Relaxed structures: PbBi2TiO6

In PbBi2TiO6, every Ti atom was replaced by Zr, Sn or Hf. Each began in the structure of PbBi2TiO6, and the atoms and the lattice relaxed within its symmetry.

PbBi2HfO6 (R3), relaxed in LDA (VASP):
{"group": "R3", "cell": {"a": 5.959, "c": 14.6}, "sites": [["Bi", "3a", 0, 0, 0.0028], ["Bi", "3a", 0, 0, 0.5072], ["Hf", "3a", 0, 0, 0.2199], ["O", "9b", 0.0207, 0.7556, 0.1164], ["O", "9b", 0.062, 0.3344, 0.2794], ["Pb", "3a", 0, 0, 0.7368]]}

PbBi2HfO6 (R3), held on the lattice of PbBi2TiO6, relaxed in LDA (VASP):
{"group": "R3", "cell": {"a": 5.853, "c": 14.492}, "sites": [["Bi", "3a", 0, 0, 0.5058], ["Bi", "3a", 0, 0, 0.9995], ["Hf", "3a", 0, 0, 0.2199], ["O", "9b", 0.0251, 0.7575, 0.1155], ["O", "9b", 0.0626, 0.3352, 0.2814], ["Pb", "3a", 0, 0, 0.7381]]}
